Crystal record: Ni3CuAl6 (P3m1)

The starting structure is that of Al3Ni2 (P-3m1), with 1/4 of the Ni replaced by Cu in one ordered arrangement.

Method
VASP relaxed the cell in r2SCAN, with PBE PAW potentials (Al, Ni, Cu), a 500 eV cutoff, Gaussian smearing of 0.1 eV. A copy was also relaxed with the machine-learned potential SevenNet-0 and SOGGA (VASP).

Computing times, on virtual CPUs of a shared Intel Xeon server
Method | k-points | One run
r2SCAN (VASP) | 10×10×4 | not given
r2SCAN (GPAW) | 10×10×4 | 3.8 min on 8 CPUs
SOGGA (VASP) | 10×10×4 | not given
r2SCAN+rVV10 (VASP) | 10×10×4 | not given
HSE06 (VASP) | 10×10×4 | not given
SevenNet-0 | n/a | under 1 s on 1 CPU
One run is the wall time to compute the 10-atom cell from scratch, at fixed geometry with those k-points, plus any analysis of its bands, orbitals and charges, which differs between methods. HSE06 (VASP) takes its exact exchange from every second k-point along each axis.

The properties listed below are for a state with no moment on Ni. SOGGA is a GGA for solids, which keeps the gradient expansion to second order. The density of states is a broadened average over interpolated bands, and can be 20% or more from the value at the Fermi level itself. The k-mesh alone can make changes of about 3% in the density of states, so its trend here is hardly resolved.

Structure
The crystal is trigonal (P3m1). Its primitive cell in JSON:
{"lattice_angstrom": [[3.493, 0.0, -2.0167], [-3.493, 0.0, -2.0167], [0.0, 9.7456, 0.0]], "species": ["Al", "Al", "Al", "Al", "Al", "Al", "Ni", "Ni", "Ni", "Cu"], "fractional": [[0.3333, 0.6667, 0.0168], [0.6667, 0.3333, 0.3239], [0.0, 0.0, 0.1793], [0.3333, 0.6667, 0.4973], [0.6667, 0.3333, 0.8199], [0.0, 0.0, 0.6693], [0.6667, 0.3333, 0.0708], [0.0, 0.0, 0.4249], [0.6667, 0.3333, 0.5728], [0.0, 0.0, 0.925]]}

Properties
Property | r2SCAN | SevenNet-0 | SOGGA
Formation energy (eV/atom) | −0.563 | −0.532 | −0.510
Volume per atom (Å³) | 13.73 | 14.08 | 13.66
Bulk modulus (GPa) | n/a | 131 | n/a
Density of states at E_F (states/eV per atom) | 0.22 | n/a | 0.24

It has no band gap in r2SCAN. It has none in HSE06 either. The force field EAM disagrees on the volume per atom, giving 15.80 Å³.

Stability
At 0 K, SevenNet-0 finds no imaginary vibration in a supercell of 40 atoms.